Crystal record: Cd3GeTe4 (Pm-3m)

Cd3GeTe4 was modelled from CdTe (Fm-3m) by replacing 25% of the Cd by Mg in an ordered pattern, then replacing Mg by Ge.

Method
Structure relaxed by r2SCAN in our DFT code. Relaxed separately: the hybrid HSE06 (our DFT code) and PBEsol (our DFT code).

Computing times, on virtual CPUs of a shared AMD EPYC server
Method | k-points | One run
r2SCAN (our DFT code) | 6×6×6 | 34 s on 1 CPU
r2SCAN (GPAW) | 6×6×6 | not given
PBEsol (our DFT code) | 6×6×6 | 26 s on 1 CPU
rMS-RPBEl (VASP) | 6×6×6 | not given
rSCAN (VASP) | 6×6×6 | not given
HSE06 (our DFT code) | 5×5×5 | 42 s on 6 CPUs
One run is the wall time to compute the 8-atom cell from scratch, at fixed geometry with those k-points, plus any analysis of its bands, orbitals and charges, which differs between methods.

A machine-learned potential finds that this structure, once disturbed, distorts and gains at least 11 meV per atom. HSE06 tends to make a metal's bands too wide and its moments too large, so a GGA is often nearer to measurement. The density of states is a broadened average over interpolated bands, and can be 20% or more from the value at the Fermi level itself.

Structure
{"space_group": "Pm-3m (No. 221)", "abc_angstrom": [6.056, 6.056, 6.056], "angles": [90, 90, 90], "sites": [["Ge", "1a", 0, 0, 0], ["Cd", "3c", 0, 0.5, 0.5], ["Te", "1b", 0.5, 0.5, 0.5], ["Te", "3d", 0, 0, 0.5]]}

Properties
Formation energy (eV/atom): r2SCAN gives −0.296, HSE06 gives −0.300, PBEsol gives −0.215
Volume per atom (Å³): r2SCAN gives 27.76, HSE06 gives 27.59, PBEsol gives 26.63
Bulk modulus (GPa): HSE06 gives 53, PBEsol gives 57
Density of states at E_F (states/eV per atom): r2SCAN gives 0.26, HSE06 gives 0.25, PBEsol gives 0.35
Shear modulus (GPa): HSE06 gives 26, PBEsol gives 26
Debye temperature from elasticity (K): HSE06 gives 211, PBEsol gives 212

It has no band gap in r2SCAN, and the states at the Fermi level are mainly Te p. It has none in HSE06 either.

Stability
At 0 K, PBEsol finds it unstable, with imaginary vibration at the zone centre (down to 66i cm⁻¹).